Relaxed structures: InTe

The outermost plane of In on both faces of a (110) film of InTe was replaced by Ga, Hg or Pb. The film has 12 atoms in its cell. They relaxed, at the in-plane lattice that an earlier step gave it.

A (110) film of InTe, about 13 Å thick, relaxed in PBEsol (VASP):
12
Lattice="4.3471 0 0 0 6.1478 0 0 0 23.8886" pbc="T T F"
Te 2.174 0 6.423
In 2.174 3.074 6.7
In 0 0 8.453
Te 0 3.074 8.801
Te 2.174 0 10.741
In 2.174 3.074 11.034
In 0 0 12.854
Te 0 3.074 13.148
Te 2.174 0 15.088
In 2.174 3.074 15.436
In 0 0 17.188
Te 0 3.074 17.465

A (110) film of InTe, about 13 Å thick, with Ga for the outermost In, relaxed in PBEsol (VASP):
12
Lattice="4.3471 0 0 0 6.1478 0 0 0 24.0091" pbc="T T F"
Te 2.174 0 6.642
Ga 2.174 3.074 6.888
In 0 0 8.554
Te 0 3.074 8.847
Te 2.174 0 10.876
In 2.174 3.074 11.022
In 0 0 12.987
Te 0 3.074 13.133
Te 2.174 0 15.163
In 2.174 3.074 15.455
Ga 0 0 17.121
Te 0 3.074 17.367

A (110) film of InTe, about 13 Å thick, with Hg for the outermost In, relaxed in PBEsol (VASP):
12
Lattice="4.3471 0 0 0 6.1478 0 0 0 24.0091" pbc="T T F"
Te 2.174 0 6.528
Hg 2.174 3.074 6.698
In 0 0 8.487
Te 0 3.074 9.022
Te 2.174 0 10.852
In 2.174 3.074 11.032
In 0 0 12.977
Te 0 3.074 13.157
Te 2.174 0 14.987
In 2.174 3.074 15.522
Hg 0 0 17.311
Te 0 3.074 17.481

A (110) film of InTe, about 13 Å thick, with Pb for the outermost In, relaxed in PBEsol (VASP):
12
Lattice="4.3471 0 0 0 6.1478 0 0 0 24.0091" pbc="T T F"
Te 2.174 0 6.496
Pb 2.174 3.074 6.571
In 0 0 8.497
Te 0 3.074 8.709
Te 2.174 0 10.784
In 2.174 3.074 11.081
In 0 0 12.928
Te 0 3.074 13.225
Te 2.174 0 15.3
In 2.174 3.074 15.512
Pb 0 0 17.438
Te 0 3.074 17.513
